Trigonal MgTi2C from first principles

The starting structure is a calculated one from the Alexandria database (agm005103696).

How was it computed?
The geometry is from r2SCAN (our DFT code, 500 eV cutoff) under symmetry constraints. Values from PBEsol (our DFT code) follow a separate relaxation.

Computing times, on virtual CPUs of a shared Intel Xeon server
Method | k-points | One run
r2SCAN (our DFT code) | 14×14×14 | 3 min on 1 CPU
PBEsol (our DFT code) | 14×14×14 | 61 s on 1 CPU
rSCAN (VASP) | 14×14×14 | not given
r2SCAN-L (VASP) | 14×14×14 | not given
HSE06 (our DFT code) | 11×11×11 | 48 s on 8 CPUs
HSEsol (our DFT code) | 11×11×11 | 37 s on 8 CPUs
RPA@r2SCAN (VASP) | n/a | not given
One run is the wall time to compute the 4-atom cell from scratch, at fixed geometry with those k-points, plus any analysis of its bands, orbitals and charges, which differs between methods. The RPA's time for a cell covers about twenty starts of its program, on the primitive cell and several k-meshes, which count as one run.

The formation energy's elemental references include diamond-cubic C. The plasma energy is the unscreened one, from the bands' slopes on the Fermi surface, which was sampled on a fine grid of its own, and not on the k-mesh. It is not the plasmon's energy, which is shifted by transitions between bands. Among metals that have been measured, Drude fits to optical data mostly come within 10% of such values for simple and noble metals. They are up to about 40% lower for transition metals and their compounds, and lower still for strongly correlated ones. The mean over directions is a root mean square, and can be far from the value in any one direction: here the values in the basal plane and along c differ by a factor of up to 1.8. The resistivity is only the part that phonons cause in a perfect, ordered crystal, by the Boltzmann equation with harmonic phonons and no thermal expansion. In tests, half of 74 compounds measured 1.1 to 2 times r2SCAN's value, or 1.2 to 2.1 times PBEsol's, in part from their defects. A quarter measured more, carbides often several times as much, and a few about a third less than was computed. The mean over directions is the inverse of the mean conductivity, and is near a polycrystal's value.

What does the calculation predict?
Property | r2SCAN | PBEsol
Formation energy (eV/atom) | −0.569 | −0.514
Volume per atom (Å³) | 15.47 | 15.15
Resistivity from phonons at 300 K (mean over directions), in μΩ cm | 22.6 | 23.7
Drude plasma energy (mean over directions), in eV | 3.66 | 3.41

It has no band gap in r2SCAN, and the states at the Fermi level are mainly Ti d. It has none in HSE06 or HSEsol either.

What is known of its stability?
At 0 K, r2SCAN finds no imaginary vibration in a supercell of 500 atoms. The RPA's numerical error is about 5 meV per atom in a crystal with a clear gap and 15 in one without, or at times three times that, so it doesn't resolve smaller differences. In RPA@r2SCAN (VASP), at the r2SCAN geometry, this crystal's formation energy from the elements is −0.471 eV/atom.

Where are the atoms?
{"space_group": "R3m (No. 160, hexagonal axes)", "abc_angstrom": [3.094, 3.094, 22.386], "angles": [90, 90, 120], "sites": [["C", "3a", 0, 0, 0.1667], ["Mg", "3a", 0, 0, 0.9999], ["Ti", "3a", 0, 0, 0.7833], ["Ti", "3a", 0, 0, 0.5498]]}